Relaxed structures: Al3As2Sb

A uniaxial stress strained Al3As2Sb along [010]. Positive strain is tensile. Indices refer to the conventional cell of the ordered crystal (Imm2). On the cubic axes of the simpler crystal in which As and Sb aren't told apart, [010] is of the type <110>. The atoms and the rest of the lattice relaxed, so that the only stress is the imposed one.

Al3As2Sb (Imm2), -1% uniaxial strain along [010], relaxed in PBEsol (VASP):
{"group": "Imm2", "cell": {"a": 4.135, "b": 12.267, "c": 5.863}, "sites": [["Al", "2b", 0, 0.5, 0.9752], ["Al", "4d", 0, 0.176, 0.0134], ["As", "4d", 0, 0.3312, 0.7483], ["Sb", "2a", 0, 0, 0.7515]]}

Al3As2Sb (Imm2), +1% uniaxial strain along [010], relaxed in PBEsol (VASP):
{"group": "Imm2", "cell": {"a": 4.133, "b": 12.515, "c": 5.805}, "sites": [["Al", "2b", 0, 0.5, 0.0263], ["Al", "4d", 0, 0.176, 0.9882], ["As", "4d", 0, 0.3315, 0.2502], ["Sb", "2a", 0, 0, 0.2468]]}

Al3As2Sb (Imm2), +2% uniaxial strain along [010], relaxed in PBEsol (VASP):
{"group": "Imm2", "cell": {"a": 4.132, "b": 12.639, "c": 5.775}, "sites": [["Al", "2b", 0, 0.5, 0.0271], ["Al", "4d", 0, 0.1759, 0.989], ["As", "4d", 0, 0.3316, 0.2495], ["Sb", "2a", 0, 0, 0.2459]]}

Al3As2Sb (Imm2), +2% uniaxial strain along [010], other dimensions held, relaxed in PBEsol (VASP):
{"group": "Imm2", "cell": {"a": 4.134, "b": 12.639, "c": 5.835}, "sites": [["Al", "2b", 0, 0.5, 0.9732], ["Al", "4d", 0, 0.1759, 0.011], ["As", "4d", 0, 0.3315, 0.7506], ["Sb", "2a", 0, 0, 0.7537]]}
